Relaxed structures: In3GaAs2Sb2

Biaxial strain was applied to In3GaAs2Sb2 in the (001) plane. Positive strain is tensile. Indices refer to the conventional cell of the ordered crystal (Pmm2). On the tetragonal axes of the simpler crystal in which Ga and In aren't told apart, (001) is of the type {001}. The atoms and the rest of the lattice relaxed, so that the only stress is the imposed one.

In3GaAs2Sb2 (Pmm2), relaxed in r2SCAN (VASP):
{"group": "Pmm2", "cell": {"a": 4.394, "b": 4.415, "c": 12.476}, "sites": [["As", "1b", 0, 0.5, 0.6285], ["As", "1c", 0.5, 0, 0.3876], ["Ga", "1d", 0.5, 0.5, 0.7333], ["In", "1a", 0, 0, 0.5083], ["In", "1a", 0, 0, 0.9921], ["In", "1d", 0.5, 0.5, 0.268], ["Sb", "1b", 0, 0.5, 0.1291], ["Sb", "1c", 0.5, 0, 0.853]]}

In3GaAs2Sb2 (Pmm2), relaxed in GAM (VASP):
{"group": "Pmm2", "cell": {"a": 4.529, "b": 4.542, "c": 12.836}, "sites": [["As", "1b", 0, 0.5, 0.6279], ["As", "1c", 0.5, 0, 0.3869], ["Ga", "1d", 0.5, 0.5, 0.7344], ["In", "1a", 0, 0, 0.5075], ["In", "1a", 0, 0, 0.9927], ["In", "1d", 0.5, 0.5, 0.2669], ["Sb", "1b", 0, 0.5, 0.1291], ["Sb", "1c", 0.5, 0, 0.8546]]}

In3GaAs2Sb2 (Pmm2), -1.5% biaxial strain in the (001) plane, relaxed in r2SCAN (VASP):
{"group": "Pmm2", "cell": {"a": 4.328, "b": 4.349, "c": 12.666}, "sites": [["As", "1b", 0, 0.5, 0.6288], ["As", "1c", 0.5, 0, 0.3874], ["Ga", "1d", 0.5, 0.5, 0.7335], ["In", "1a", 0, 0, 0.5083], ["In", "1a", 0, 0, 0.9921], ["In", "1d", 0.5, 0.5, 0.2677], ["Sb", "1b", 0, 0.5, 0.1289], ["Sb", "1c", 0.5, 0, 0.8532]]}

In3GaAs2Sb2 (Pmm2), -1.5% biaxial strain in the (001) plane, relaxed in PBEsol (VASP):
{"group": "Pmm2", "cell": {"a": 4.313, "b": 4.335, "c": 12.603}, "sites": [["As", "1b", 0, 0.5, 0.629], ["As", "1c", 0.5, 0, 0.3872], ["Ga", "1d", 0.5, 0.5, 0.7337], ["In", "1a", 0, 0, 0.5083], ["In", "1a", 0, 0, 0.9922], ["In", "1d", 0.5, 0.5, 0.2675], ["Sb", "1b", 0, 0.5, 0.1288], ["Sb", "1c", 0.5, 0, 0.8534]]}

In3GaAs2Sb2 (Pmm2), -1.5% biaxial strain in the (001) plane, relaxed in GAM (VASP):
{"group": "Pmm2", "cell": {"a": 4.462, "b": 4.475, "c": 13.0}, "sites": [["As", "1b", 0, 0.5, 0.6281], ["As", "1c", 0.5, 0, 0.3868], ["Ga", "1d", 0.5, 0.5, 0.7345], ["In", "1a", 0, 0, 0.5075], ["In", "1a", 0, 0, 0.9927], ["In", "1d", 0.5, 0.5, 0.2667], ["Sb", "1b", 0, 0.5, 0.129], ["Sb", "1c", 0.5, 0, 0.8547]]}

In3GaAs2Sb2 (Pmm2), +1.5% biaxial strain in the (001) plane, relaxed in r2SCAN (VASP):
{"group": "Pmm2", "cell": {"a": 4.46, "b": 4.481, "c": 12.28}, "sites": [["As", "1b", 0, 0.5, 0.6282], ["As", "1c", 0.5, 0, 0.3879], ["Ga", "1d", 0.5, 0.5, 0.733], ["In", "1a", 0, 0, 0.5084], ["In", "1a", 0, 0, 0.9921], ["In", "1d", 0.5, 0.5, 0.2684], ["Sb", "1b", 0, 0.5, 0.1293], ["Sb", "1c", 0.5, 0, 0.8527]]}

In3GaAs2Sb2 (Pmm2), +1.5% biaxial strain in the (001) plane, relaxed in PBEsol (VASP):
{"group": "Pmm2", "cell": {"a": 4.444, "b": 4.467, "c": 12.202}, "sites": [["As", "1b", 0, 0.5, 0.6285], ["As", "1c", 0.5, 0, 0.3877], ["Ga", "1d", 0.5, 0.5, 0.7331], ["In", "1a", 0, 0, 0.5085], ["In", "1a", 0, 0, 0.9921], ["In", "1d", 0.5, 0.5, 0.2682], ["Sb", "1b", 0, 0.5, 0.1291], ["Sb", "1c", 0.5, 0, 0.8528]]}

In3GaAs2Sb2 (Pmm2), +1.5% biaxial strain in the (001) plane, relaxed in GAM (VASP):
{"group": "Pmm2", "cell": {"a": 4.598, "b": 4.611, "c": 12.67}, "sites": [["As", "1b", 0, 0.5, 0.6277], ["As", "1c", 0.5, 0, 0.387], ["Ga", "1d", 0.5, 0.5, 0.7343], ["In", "1a", 0, 0, 0.5075], ["In", "1a", 0, 0, 0.9927], ["In", "1d", 0.5, 0.5, 0.2671], ["Sb", "1b", 0, 0.5, 0.1292], ["Sb", "1c", 0.5, 0, 0.8546]]}

In3GaAs2Sb2 (Pmm2), +3% biaxial strain in the (001) plane, relaxed in r2SCAN (VASP):
{"group": "Pmm2", "cell": {"a": 4.526, "b": 4.547, "c": 12.067}, "sites": [["As", "1b", 0, 0.5, 0.6279], ["As", "1c", 0.5, 0, 0.3882], ["Ga", "1d", 0.5, 0.5, 0.7328], ["In", "1a", 0, 0, 0.5083], ["In", "1a", 0, 0, 0.992], ["In", "1d", 0.5, 0.5, 0.2686], ["Sb", "1b", 0, 0.5, 0.1296], ["Sb", "1c", 0.5, 0, 0.8526]]}

In3GaAs2Sb2 (Pmm2), +3% biaxial strain in the (001) plane, relaxed in PBEsol (VASP):
{"group": "Pmm2", "cell": {"a": 4.51, "b": 4.533, "c": 11.978}, "sites": [["As", "1b", 0, 0.5, 0.6282], ["As", "1c", 0.5, 0, 0.3882], ["Ga", "1d", 0.5, 0.5, 0.7327], ["In", "1a", 0, 0, 0.5085], ["In", "1a", 0, 0, 0.9919], ["In", "1d", 0.5, 0.5, 0.2685], ["Sb", "1b", 0, 0.5, 0.1294], ["Sb", "1c", 0.5, 0, 0.8526]]}

In3GaAs2Sb2 (Pmm2), +3% biaxial strain in the (001) plane, relaxed in GAM (VASP):
{"group": "Pmm2", "cell": {"a": 4.666, "b": 4.679, "c": 12.489}, "sites": [["As", "1b", 0, 0.5, 0.6275], ["As", "1c", 0.5, 0, 0.3871], ["Ga", "1d", 0.5, 0.5, 0.7342], ["In", "1a", 0, 0, 0.5074], ["In", "1a", 0, 0, 0.9927], ["In", "1d", 0.5, 0.5, 0.267], ["Sb", "1b", 0, 0.5, 0.1294], ["Sb", "1c", 0.5, 0, 0.8548]]}

In3GaAs2Sb2 (Pmm2), +3% biaxial strain in the (001) plane, other dimensions held, relaxed in r2SCAN (VASP):
{"group": "Pmm2", "cell": {"a": 4.526, "b": 4.547, "c": 12.476}, "sites": [["As", "1b", 0, 0.5, 0.6278], ["As", "1c", 0.5, 0, 0.3876], ["Ga", "1d", 0.5, 0.5, 0.7334], ["In", "1a", 0, 0, 0.5081], ["In", "1a", 0, 0, 0.9924], ["In", "1d", 0.5, 0.5, 0.2681], ["Sb", "1b", 0, 0.5, 0.1293], ["Sb", "1c", 0.5, 0, 0.8533]]}

In3GaAs2Sb2 (Pmm2), +3% biaxial strain in the (001) plane, other dimensions held, relaxed in PBEsol (VASP):
{"group": "Pmm2", "cell": {"a": 4.51, "b": 4.533, "c": 12.406}, "sites": [["As", "1b", 0, 0.5, 0.6281], ["As", "1c", 0.5, 0, 0.3874], ["Ga", "1d", 0.5, 0.5, 0.7336], ["In", "1a", 0, 0, 0.5081], ["In", "1a", 0, 0, 0.9923], ["In", "1d", 0.5, 0.5, 0.2678], ["Sb", "1b", 0, 0.5, 0.1291], ["Sb", "1c", 0.5, 0, 0.8535]]}

In3GaAs2Sb2 (Pmm2), +3% biaxial strain in the (001) plane, other dimensions held, relaxed in GAM (VASP):
{"group": "Pmm2", "cell": {"a": 4.666, "b": 4.679, "c": 12.838}, "sites": [["As", "1b", 0, 0.5, 0.6275], ["As", "1c", 0.5, 0, 0.3867], ["Ga", "1d", 0.5, 0.5, 0.7347], ["In", "1a", 0, 0, 0.5073], ["In", "1a", 0, 0, 0.9929], ["In", "1d", 0.5, 0.5, 0.2667], ["Sb", "1b", 0, 0.5, 0.1291], ["Sb", "1c", 0.5, 0, 0.8551]]}
